Relaxed structures from a DFT study of InGaZnO4 (R3m) with Sn on 6.25% of the Ga sites (7.7×10²⁰ cm⁻³); crystal with Ga and Zn in separate layers, periodic array of neutral dopants, at the undoped r2SCAN lattice

They can include metastable forms, forms that only their symmetry keeps from distorting, and reference structures, such as a clean host or a free molecule. Many lattices were held, and may come from another functional.

A doped cell (15 Ga, 16 In, 64 O, 1 Sn and 16 Zn atoms), relaxed in r2SCAN on the undoped crystal's lattice:
112
Lattice="-6.6213 3.8228 8.5883 6.6213 3.8228 8.5883 0 7.6456 -8.5883" pbc="T T T"
O 0.076 7.689 -6.091
O -0.006 3.833 -4.11
O -1.655 6.69 -4.061
O 1.644 6.69 -4.11
O -3.305 9.547 -4.11
O -0.006 9.547 -4.11
O 3.308 9.555 -4.117
In 0.022 7.658 -2.978
O 0.001 5.733 -1.97
O -1.655 8.603 -1.97
O 1.675 8.612 -1.973
Zn 0.001 5.734 -0.001
Zn -1.655 8.602 -0.001
Zn 1.654 8.601 -0.007
O 4.966 10.513 0.469
O 0.003 1.918 0.556
O -1.655 4.778 0.551
O 1.654 4.779 0.552
O -3.311 7.646 0.551
O 0.001 7.646 0.551
O 3.306 7.64 0.556
O -4.959 10.512 0.556
O -1.655 10.511 0.552
O 1.648 10.512 0.556
Ga 0.017 1.963 2.528
O -1.655 2.876 2.507
O 1.668 2.88 2.511
Ga -1.655 4.788 2.526
Ga 1.649 4.782 2.523
O -3.308 5.736 2.502
O -0.003 5.736 2.502
O 3.306 5.717 2.511
Ga -3.302 7.641 2.526
Ga -0.008 7.641 2.526
Ga 3.274 7.605 2.528
O 4.966 8.514 2.497
O -4.958 8.597 2.507
O -1.655 8.598 2.502
O 1.647 8.597 2.507
Ga -4.912 10.502 2.528
Ga -1.655 10.506 2.523
Ga 1.602 10.502 2.528
Sn 4.966 10.513 2.508
O -3.293 11.473 2.511
O -0.017 11.473 2.511
O 3.235 11.512 2.497
O -4.957 4.784 4.475
O -1.655 4.78 4.478
O 1.647 4.784 4.475
O 4.966 4.782 4.472
O -3.31 7.645 4.478
O -0.001 7.645 4.478
O 3.317 7.656 4.479
O -1.655 10.503 4.475
O 1.667 10.513 4.479
O 0.003 13.378 4.472
In 1.654 2.87 5.537
In 3.307 5.734 5.537
In -3.309 11.466 5.537
In -0.002 11.466 5.537
In -1.655 2.871 5.552
In -3.308 5.736 5.553
In -0.002 5.736 5.553
In -4.963 8.6 5.552
In -1.655 8.599 5.553
In 1.652 8.6 5.552
In 4.966 8.576 5.611
In 3.289 11.481 5.611
O -3.313 3.821 6.606
O 0.002 3.821 6.606
O 3.309 3.824 6.588
O -4.969 6.689 6.606
O -1.655 6.69 6.611
O 1.658 6.689 6.606
O 4.966 6.668 6.616
O -3.311 9.56 6.606
O 0.001 9.56 6.606
O 3.309 9.556 6.618
O -1.655 12.423 6.588
O 1.636 12.435 6.616
Zn -6.564 3.856 8.528
Zn 3.253 3.856 8.528
Zn -1.655 12.357 8.528
Zn -3.301 3.826 8.57
Zn -0.01 3.826 8.57
Zn -4.958 6.697 8.57
Zn -1.655 6.69 8.576
Zn 1.648 6.697 8.57
Zn 4.966 6.691 8.581
Zn -3.313 9.547 8.57
Zn 0.003 9.547 8.57
Zn 3.31 9.557 8.587
Zn 1.657 12.423 8.581
O -3.312 5.733 9.141
O 0.002 5.733 9.141
O 3.308 5.741 9.144
O -1.655 8.603 9.141
O 1.657 8.602 9.14
O 0.004 11.462 9.144
Ga -3.305 5.737 11.11
Ga -0.005 5.737 11.11
Ga 3.293 5.786 11.117
O -1.655 6.69 11.095
O 1.643 6.703 11.1
Ga -1.655 8.595 11.11
Ga 1.661 8.605 11.112
O 0.005 9.54 11.1
Ga 0.036 11.427 11.117
In -1.655 6.69 14.121
In 1.657 6.693 14.125
In 0.004 9.557 14.125
O 0.001 7.646 15.177
